Relaxed structures: ReSb4

Biaxial strain was applied to ReSb4 in the (100) plane. Positive strain is tensile. The atoms and the rest of the lattice relaxed, so that the only stress is the imposed one.

ReSb4 (P-1), -1% biaxial strain in the (100) plane, relaxed in PBEsol (VASP):
{"group": "P-1", "cell": {"a": 6.367, "b": 6.982, "c": 7.028, "alpha": 66.5, "beta": 64.1, "gamma": 83.93}, "sites": [["Re", "2i", 0.0016, 0.7189, 0.7922], ["Sb", "2i", 0.1127, 0.1385, 0.5662], ["Sb", "2i", 0.1276, 0.6626, 0.1187], ["Sb", "2i", 0.4233, 0.2069, 0.9591], ["Sb", "2i", 0.438, 0.6999, 0.5171]]}

ReSb4 (P-1), -0.5% biaxial strain in the (100) plane, relaxed in PBEsol (VASP):
{"group": "P-1", "cell": {"a": 6.354, "b": 7.017, "c": 7.064, "alpha": 66.5, "beta": 63.95, "gamma": 83.94}, "sites": [["Re", "2i", 0.0014, 0.7195, 0.7914], ["Sb", "2i", 0.112, 0.1383, 0.5667], ["Sb", "2i", 0.1261, 0.6621, 0.1181], ["Sb", "2i", 0.4244, 0.2064, 0.959], ["Sb", "2i", 0.4384, 0.6996, 0.5157]]}

ReSb4 (P-1), +0.5% biaxial strain in the (100) plane, relaxed in PBEsol (VASP):
{"group": "P-1", "cell": {"a": 6.327, "b": 7.088, "c": 7.135, "alpha": 66.5, "beta": 63.71, "gamma": 83.96}, "sites": [["Re", "2i", 0.0011, 0.7205, 0.7902], ["Sb", "2i", 0.1104, 0.1378, 0.5677], ["Sb", "2i", 0.124, 0.6609, 0.1172], ["Sb", "2i", 0.4257, 0.2055, 0.9584], ["Sb", "2i", 0.4392, 0.6987, 0.5134]]}

ReSb4 (P-1), +1% biaxial strain in the (100) plane, relaxed in PBEsol (VASP):
{"group": "P-1", "cell": {"a": 6.317, "b": 7.123, "c": 7.142, "alpha": 107.92, "beta": 115.96, "gamma": 96.01}, "sites": [["Re", "2i", 0.2097, 0.721, 0.2106], ["Sb", "2i", 0.0484, 0.6984, 0.4879], ["Sb", "2i", 0.2393, 0.3395, 0.1166], ["Sb", "2i", 0.322, 0.1376, 0.4318], ["Sb", "2i", 0.3849, 0.7949, 0.9584]]}

ReSb4 (P-1), +1% biaxial strain in the (100) plane, other dimensions held, relaxed in PBEsol (VASP):
{"group": "P-1", "cell": {"a": 6.353, "b": 7.123, "c": 7.16, "alpha": 107.76, "beta": 116.23, "gamma": 96.1}, "sites": [["Re", "2i", 0.2095, 0.7205, 0.2102], ["Sb", "2i", 0.0485, 0.6986, 0.4874], ["Sb", "2i", 0.2394, 0.3393, 0.1164], ["Sb", "2i", 0.322, 0.1373, 0.432], ["Sb", "2i", 0.3853, 0.7945, 0.9589]]}
